Ca2Ni3P4 (P-4m2)

The starting structure is a calculated one, made by putting other elements into a structure from the Materials Project or the Crystallography Open Database and relaxing it with the learned potential PET-OMat.

Method
r2SCAN: meta-GGA DFT (our DFT code), gave the structure
PBEsol: plane-wave DFT (our DFT code), relaxed for itself

Computing times, on virtual CPUs of a shared AMD EPYC server
Method | k-points | One run
r2SCAN (our DFT code) | 9×9×4 | 89 s on 1 CPU
PBEsol (our DFT code) | 9×9×4 | 48 s on 1 CPU
LAK (VASP) | 9×9×4 | not given
OFR2 (VASP) | 9×9×4 | not given
HSE06 (our DFT code) | 9×9×4 | 3.1 min on 6 CPUs
PBEsol+DMFT (w2dynamics) | 10×10×4 | not given
One run is the wall time to compute the 9-atom cell from scratch, at fixed geometry with those k-points, plus any analysis of its bands, orbitals and charges, which differs between methods. DMFT's k-points and times are for primitive cells, which can have fewer atoms, and one run covers its bands and all the iterations of its loop.

The properties listed below are for a state with no moment on Ni. The formation energy's elemental references include orthorhombic P. The resistivity is only the part that phonons cause in a perfect, ordered crystal, by the Boltzmann equation with harmonic phonons and no thermal expansion. In tests, half of 74 compounds measured 1.1 to 2 times r2SCAN's value, or 1.2 to 2.1 times PBEsol's, in part from their defects. A quarter measured more, carbides often several times as much, and a few about a third less than was computed. The mean over directions is the inverse of the mean conductivity, and is near a polycrystal's value.

Structure
{"space_group": "P-4m2 (No. 115)", "abc_angstrom": [3.881, 3.881, 9.145], "angles": [90, 90, 90], "sites": [["P", "2g", 0.5, 0, 0.3767], ["P", "2g", 0.5, 0, 0.1296], ["Ca", "2g", 0, 0.5, 0.2635], ["Ni", "1a", 0, 0, 0], ["Ni", "1b", 0.5, 0.5, 0], ["Ni", "1c", 0.5, 0.5, 0.5]]}

Stability
At 0 K, r2SCAN finds no imaginary vibration in a supercell of 162 atoms.

Properties
Property | r2SCAN | PBEsol
Formation energy (eV/atom) | −0.913 | −0.911
Volume per atom (Å³) | 15.31 | 14.98
Resistivity from phonons at 300 K (mean over directions), in μΩ cm | 24.3 | 23.3
Bulk modulus (GPa) | n/a | 120

It has no band gap in r2SCAN. It has none in HSE06 either. Dynamical mean-field theory (PBEsol+DMFT in w2dynamics; U = 8.5 eV and J = 0.93 eV on Ni d; a static U of 2 eV on P p) describes the paramagnet at 600 K. Such results depend on U and J, and some true Mott insulators stay metals. The paramagnet is a Fermi liquid. It has a mass enhancement of 1.2 and no large unscreened d moment.